Relaxed structures: Sc7AlN8

One point defect at a time was put into Sc7AlN8: Sc vacancy (site 1 of 3); Sc vacancy (site 2 of 3); Al-on-Sc antisite (site 3 of 3). The perfect cell has 32 atoms. Its lattice was held, and the atoms relaxed.

A neutral Sc vacancy (site 1 of 3) in Sc7AlN8 (Cmmm), 32-atom cell, spin-polarized, relaxed in LDA (VASP):
31
Lattice="6.2083 0 0 0 0 6.2172 3.1041 -8.7924 0" pbc="T T T"
N 4.594 -8.771 0
Sc 4.613 -6.635 0
N 4.645 -4.422 0
N 1.545 -4.252 0
Sc 4.675 -2.202 0
Sc 1.542 -2.145 0
N 4.783 -0.074 0
Sc 6.278 -8.746 1.521
Al 9.289 -8.738 1.518
Sc 3.066 -4.45 1.532
Sc 6.229 -4.436 1.534
N 3.149 -6.687 1.615
N 6.119 -6.609 1.627
N 3.112 -2.172 1.557
N 6.207 -2.138 1.558
N 7.839 -8.782 3.109
Sc 4.638 -6.634 3.109
Sc 7.769 -6.628 3.109
N 4.644 -4.38 3.109
N 7.755 -4.422 3.109
Sc 4.671 -2.194 3.109
Sc 1.543 -2.137 3.109
N 1.486 -0.008 3.109
N 3.149 -6.687 4.602
N 6.119 -6.609 4.59
Sc 6.278 -8.746 4.696
Al 9.289 -8.738 4.699
Sc 3.066 -4.45 4.685
Sc 6.229 -4.436 4.683
N 3.112 -2.172 4.66
N 6.207 -2.138 4.66

A neutral Sc vacancy (site 2 of 3) in Sc7AlN8 (Cmmm), 32-atom cell, spin-polarized, relaxed in LDA (VASP):
31
Lattice="6.2083 0 0 0 0 6.2172 3.1041 -8.7924 0" pbc="T T T"
Sc 4.611 -6.586 0.025
Sc 7.805 -6.586 0.025
Sc 1.568 -2.199 0.022
Sc 4.641 -2.199 0.022
Sc 6.208 -8.764 1.554
N 3.104 -6.855 1.554
N 6.208 -6.582 1.554
Sc 6.208 -4.379 1.554
N 6.208 -2.14 1.554
N 3.104 -2.033 1.554
Al 6.208 -0.03 1.554
Sc 4.611 -6.586 3.083
Sc 7.805 -6.586 3.083
Sc 1.568 -2.199 3.087
Sc 4.641 -2.199 3.087
N 1.477 -0.007 3.128
N 4.732 -0.007 3.128
N 4.729 -4.396 3.181
N 7.688 -4.396 3.181
Sc 6.208 -8.773 4.663
N 3.104 -6.634 4.663
N 6.208 -6.63 4.663
Sc 3.104 -4.4 4.663
Sc 6.208 -4.389 4.663
N 3.104 -2.201 4.663
N 6.208 -2.098 4.663
Al 6.208 -0.029 4.663
N 4.729 -4.396 6.144
N 7.688 -4.396 6.144
N 1.477 -0.007 6.198
N 4.732 -0.007 6.198

A neutral Al-on-Sc antisite (site 3 of 3) in Sc7AlN8 (Cmmm), 32-atom cell, relaxed in LDA (VASP):
{"group": "Cmmm", "cell": {"a": 6.208, "b": 17.585, "c": 6.217}, "sites": [["Al", "2a", 0, 0, 0], ["Al", "2c", 0, 0.5, 0.5], ["Al", "2d", 0, 0, 0.5], ["N", "4i", 0, 0.1187, 0], ["N", "4i", 0, 0.3762, 0], ["N", "4j", 0, 0.1221, 0.5], ["N", "4j", 0, 0.3812, 0.5], ["N", "8m", 0.25, 0.25, 0.2503], ["N", "8o", 0.2426, 0, 0.2576], ["Sc", "2b", 0, 0.5, 0], ["Sc", "4i", 0, 0.2497, 0], ["Sc", "4j", 0, 0.2499, 0.5], ["Sc", "16r", 0.2486, 0.1221, 0.2515]]}
